Crystal record: NaTi4BiO8 (R3m)

The starting structure is that of CaMn2O4 (R3m), with Ca replaced by equal parts of Na and Bi and Mn replaced by Ti in one ordered arrangement.

Method
Structure relaxed by PBE in the program VASP. Also run on that structure: LAK (VASP). Relaxed separately: the machine-learned potential SevenNet-0.

Computing times, on virtual CPUs of a shared server
Method | k-points | One run
PBE (VASP) | 7×7×7 | 3.3 min on 16 CPUs
LAK (VASP) | 7×7×7 | 14 min on 16 CPUs
SevenNet-0 | n/a | under 1 s on 1 CPU
One run is the wall time to compute the 14-atom cell from scratch, at fixed geometry with those k-points, plus any analysis of its bands, orbitals and charges, which differs between methods.

PBE often misses the gap of magnetic compounds like this one. Bulk NaTi4BiO8 was computed with parallel spins. At its relaxed geometry under PBE, one antiparallel start ends about 45 meV per magnetic atom higher, and no other order was tried.

Structure
{"space_group": "R3m (No. 160, hexagonal axes)", "abc_angstrom": [5.987, 5.987, 16.586], "angles": [90, 90, 120], "sites": [["O", "9b", 0.1662, 0.3324, 0.2026], ["O", "3a", 0, 0, 0.3655], ["O", "3a", 0, 0, 0.848], ["O", "9b", 0.3494, 0.1747, 0.0621], ["Na", "3a", 0, 0, 0.6298], ["Ti", "3a", 0, 0, 0.246], ["Ti", "9b", 0.0205, 0.5102, 0.1245], ["Bi", "3a", 0, 0, 0.9929]]}

Properties
Property | Method and value
Formation energy (eV/atom) | PBE gives −2.405
Spin moment per atom (μB) | PBE gives 0.15, LAK gives 0.15
Volume per atom (Å³) | PBE gives 12.26, SevenNet-0 gives 12.35
Bulk modulus (GPa) | SevenNet-0 gives 122

It has no band gap in PBE, and the states at the Fermi level are mainly Ti d.

Stability
At 0 K, SevenNet-0 finds no imaginary vibration at the zone centre.